Crystal record: Zr3TaCr8 (R3m)

The starting structure is a calculated one, made by putting other elements into a structure from the Materials Project or the Crystallography Open Database and relaxing it with the learned potential PET-OMat.

How was it computed?
Structure relaxed by r2SCAN in our DFT code. Relaxed separately: the hybrid HSE06 (our DFT code), PBEsol (our DFT code) and the machine-learned potential SevenNet-0.

Computing times, on virtual CPUs of a shared AMD EPYC server
Method | k-points | One run
r2SCAN (our DFT code) | 8×8×8 | 2.9 min on 1 CPU
r2SCAN (VASP) | 8×8×8 | not given
PBEsol (our DFT code) | 8×8×8 | 2 min on 1 CPU
OFR2 (VASP) | 8×8×8 | not given
r2SCAN (our DFT code, second run) | 8×8×8 | 2.3 min on 1 CPU
HISS (our DFT code) | 8×8×8 | 2.2 min on 16 CPUs
HSE06 (our DFT code) | 8×8×8 | 1.7 min on 16 CPUs
SevenNet-0 | n/a | under 1 s on 1 CPU
One run is the wall time to compute the 12-atom cell from scratch, at fixed geometry with those k-points, plus any analysis of its bands, orbitals and charges, which differs between methods.

The properties listed below are for a state with no moment on Cr. HSE06 tends to make a metal's bands too wide and its moments too large, so a GGA is often nearer to measurement. The density of states is a broadened average over interpolated bands, and can be 20% or more from the value at the Fermi level itself.

What does the calculation predict?
Method | Formation energy (eV/atom) | Volume per atom (Å³) | Bulk modulus (GPa) | Density of states within 0.4 eV of E_F (states/eV per atom)
r2SCAN | 0.144 | 14.62 | n/a | 0.64
HSE06 | 0.708 | 14.36 | n/a | 0.41
PBEsol | −0.058 | 14.30 | n/a | 0.74
SevenNet-0 | −0.132 | 14.89 | 195 | n/a

It has no band gap in r2SCAN, and the states at the Fermi level are mainly Cr d. It has none in HISS or HSE06 either.

What is known of its stability?
At 0 K, SevenNet-0 finds no imaginary vibration in a supercell of 48 atoms. In r2SCAN it is unstable against its elements.

Where are the atoms?
data_Zr3TaCr8
_symmetry_space_group_name_H-M 'R3m'
_symmetry_Int_Tables_number 160
_cell_length_a 4.985
_cell_length_b 4.985
_cell_length_c 24.449
_cell_angle_alpha 90
_cell_angle_beta 90
_cell_angle_gamma 120
loop_
_atom_site_label
_atom_site_fract_x
_atom_site_fract_y
_atom_site_fract_z
Cr1 0 0 0.687
Cr2 0 0 0.1869
Cr3 0.3331 0.1665 0.1023
Cr4 0.1661 0.3322 0.2714
Zr1 0 0 0.9999
Zr2 0 0 0.8742
Zr3 0 0 0.4987
Ta1 0 0 0.3745